Relaxed structures: TiO2

Films of TiO2 with (010) faces were cut to different thicknesses. Each has the bulk's composition, and bare surfaces. The in-plane lattice was held at the bulk's, and all atoms relaxed.

The (010) surface of TiO2 (Pnma), 3.7 Å film, relaxed in PBEsol:
12
Lattice="8.9863 0 0 0 5.9232 0 0 0 14.8639" pbc="T T F"
O 4.093 0.016 6.268
O 0.401 2.978 6.268
O 6.808 1.379 6.704
O 6.671 4.341 6.704
Ti 7.717 2.906 7.003
Ti 5.762 5.867 7.003
Ti 3.224 0.056 7.861
Ti 1.269 3.018 7.861
O 2.315 1.582 8.16
O 2.178 4.544 8.16
O 8.586 2.945 8.596
O 4.894 5.907 8.596
